Relaxed structures: SrLaAgZn

The La and Sr atoms of SrLaAgZn were arranged in different patterns on the sites that they share. All patterns used one cell of 16 atoms with 8 of these sites, and the atoms and the lattice relaxed.

SrLaAgZn (Pm), relaxed in r2SCAN:
{"group": "Pm", "cell": {"a": 4.099, "b": 4.812, "c": 6.338, "beta": 108.77}, "sites": [["Ag", "1a", 0.7069, 0, 0.4137], ["La", "1a", 0.0085, 0, 0.017], ["Sr", "1b", 0.2861, 0.5, 0.5724], ["Zn", "1b", 0.5689, 0.5, 0.1374]]}

SrLaAgZn (Pm), Pm order with 75% unlike pairs, relaxed in r2SCAN:
{"group": "Pm", "cell": {"a": 6.188, "b": 4.881, "c": 8.402, "beta": 111.56}, "sites": [["Ag", "1a", 0.4158, 0, 0.852], ["Ag", "1a", 0.9578, 0, 0.3645], ["La", "1a", 0.9624, 0, 0.9965], ["La", "1b", 0.1092, 0.5, 0.6489], ["Sr", "1a", 0.5192, 0, 0.5031], ["Sr", "1b", 0.5492, 0.5, 0.1382], ["Zn", "1b", 0.1096, 0.5, 0.2755], ["Zn", "1b", 0.6653, 0.5, 0.7908]]}

SrLaAgZn (Pm), Pm order with 75% unlike pairs, relaxed in PBEsol:
{"group": "Pm", "cell": {"a": 6.12, "b": 4.779, "c": 8.272, "beta": 111.64}, "sites": [["Ag", "1a", 0.4202, 0, 0.8512], ["Ag", "1a", 0.9572, 0, 0.3647], ["La", "1a", 0.9692, 0, 0.9951], ["La", "1b", 0.1015, 0.5, 0.6502], ["Sr", "1a", 0.5161, 0, 0.5008], ["Sr", "1b", 0.553, 0.5, 0.1407], ["Zn", "1b", 0.1121, 0.5, 0.276], ["Zn", "1b", 0.6589, 0.5, 0.7909]]}

SrLaAgZn (Cm), relaxed in PBEsol:
{"group": "Cm", "cell": {"a": 12.085, "b": 9.569, "c": 8.451, "beta": 113.13}, "sites": [["Ag", "4b", 0.2184, 0.2462, 0.3504], ["Ag", "4b", 0.467, 0.2491, 0.8583], ["La", "2a", 0.0225, 0, 0.1336], ["La", "2a", 0.2989, 0, 0.641], ["La", "4b", 0.244, 0.2531, 0.0008], ["Sr", "2a", 0.0255, 0.5, 0.1428], ["Sr", "2a", 0.2927, 0.5, 0.6437], ["Sr", "4b", 0.0053, 0.2445, 0.5046], ["Zn", "2a", 0.0766, 0.5, 0.7996], ["Zn", "2a", 0.0899, 0, 0.8101], ["Zn", "2a", 0.3025, 0, 0.2711], ["Zn", "2a", 0.3105, 0.5, 0.2691]]}

SrLaAgZn (Pm), Pm order with 50% unlike pairs, relaxed in r2SCAN:
{"group": "Pm", "cell": {"a": 6.202, "b": 4.861, "c": 8.081, "beta": 106.25}, "sites": [["Ag", "1a", 0.4074, 0, 0.8751], ["Ag", "1a", 0.4303, 0, 0.3257], ["La", "1a", 0.9796, 0, 0.0066], ["La", "1b", 0.5973, 0.5, 0.1359], ["Sr", "1a", 0.0183, 0, 0.5082], ["Sr", "1b", 0.5503, 0.5, 0.6347], ["Zn", "1b", 0.1383, 0.5, 0.8298], ["Zn", "1b", 0.1598, 0.5, 0.2535]]}

SrLaAgZn (Pm), Pm order with 50% unlike pairs, relaxed in PBEsol:
{"group": "Pm", "cell": {"a": 6.136, "b": 4.801, "c": 7.834, "beta": 106.24}, "sites": [["Ag", "1a", 0.3989, 0, 0.8832], ["Ag", "1a", 0.4283, 0, 0.3138], ["La", "1a", 0.9627, 0, 0.0051], ["La", "1b", 0.6134, 0.5, 0.1381], ["Sr", "1a", 0.0185, 0, 0.509], ["Sr", "1b", 0.5477, 0.5, 0.6326], ["Zn", "1b", 0.1424, 0.5, 0.8421], ["Zn", "1b", 0.1695, 0.5, 0.2457]]}
